NbSO (Pm)

This crystal was derived from NbSe2 (R3m) by replacing Se by O, then replacing 50% of the O by S in an ordered pattern.

We optimised the atoms and lattice with plane-wave r2SCAN+D3(BJ) in our DFT code, keeping the symmetry. For comparison we relaxed it with the hybrid HSE06+D3(BJ) (our DFT code) and rVV10 (our DFT code).

Computing times, on virtual CPUs of a shared AMD EPYC server
Method | k-points | One run
r2SCAN+D3(BJ) (our DFT code) | 19×12×11 | 2.7 min on 2 CPUs
rVV10 (our DFT code) | 19×12×11 | 3.2 min on 1 CPU
TM (VASP) | 19×12×11 | not given
r2SCAN (our DFT code) | 19×12×11 | 84 s on 2 CPUs
HSE06+D3(BJ) (our DFT code) | 15×10×9 | 77 s on 12 CPUs
PBEsol+DMFT (w2dynamics) | 12×6×6 | not given
One run is the wall time to compute the 6-atom cell from scratch, at fixed geometry with those k-points, plus any analysis of its bands, orbitals and charges, which differs between methods. DMFT's k-points and times are for primitive cells, which can have fewer atoms, and one run covers its bands and all the iterations of its loop.

The cell's proportions changed by 39% as it relaxed. A machine-learned potential finds that this structure, once disturbed, distorts and gains at least 9 meV per atom. The formation energy's elemental references include the S8 molecule. HSE06+D3(BJ) (our DFT code): In tests on layered crystals, this functional made a layer's own lattice about 1% too small, and put the layers about 3% too close. HSE06+D3(BJ) tends to make a metal's bands too wide and its moments too large, so a GGA is often nearer to measurement. The density of states is a broadened average over interpolated bands, and can be 20% or more from the value at the Fermi level itself. The k-mesh alone changes the proportions of a cell here by 1.6%, so axial ratios and single lattice constants are uncertain by about that much.

Property | r2SCAN+D3(BJ) | HSE06+D3(BJ) | rVV10
Formation energy (eV/atom) | −1.839 | −1.708 | −1.773
Volume per atom (Å³) | 16.70 | 15.85 | 17.13
Density of states within 0.4 eV of E_F (states/eV per atom) | 0.43 | 0.26 | 0.48

It has no band gap in r2SCAN+D3(BJ), and the states at the Fermi level are mainly Nb d. It has none in HSE06+D3(BJ) either. Dynamical mean-field theory (PBEsol+DMFT in w2dynamics; U = 3.1 eV and J = 0.48 eV on Nb d; a static U of 8 eV on O p and 3 eV on S p) describes the paramagnet at 600 K. Such results depend on U and J, and some true Mott insulators stay metals. The paramagnet is a Fermi liquid. It has a mass enhancement of 1.1 and no large unscreened d moment.

At 0 K, r2SCAN+D3(BJ) finds no imaginary vibration at the zone centre, though rVV10 finds almost no stiffness against one strain.

The crystal is monoclinic, Pm (No. 6), with a = 5.289 Å, b = 3.178 Å, c = 5.963 Å, β = 90.7°. Its sites are S 1b (0.159, 1/2, 0.289), 1a (0.652, 0, 0.716); O 1a (0.670, 0, 0.173), 1b (0.165, 1/2, 0.832); Nb 1a (0.012, 0, 0.990), 1b (0.513, 1/2, 0.015).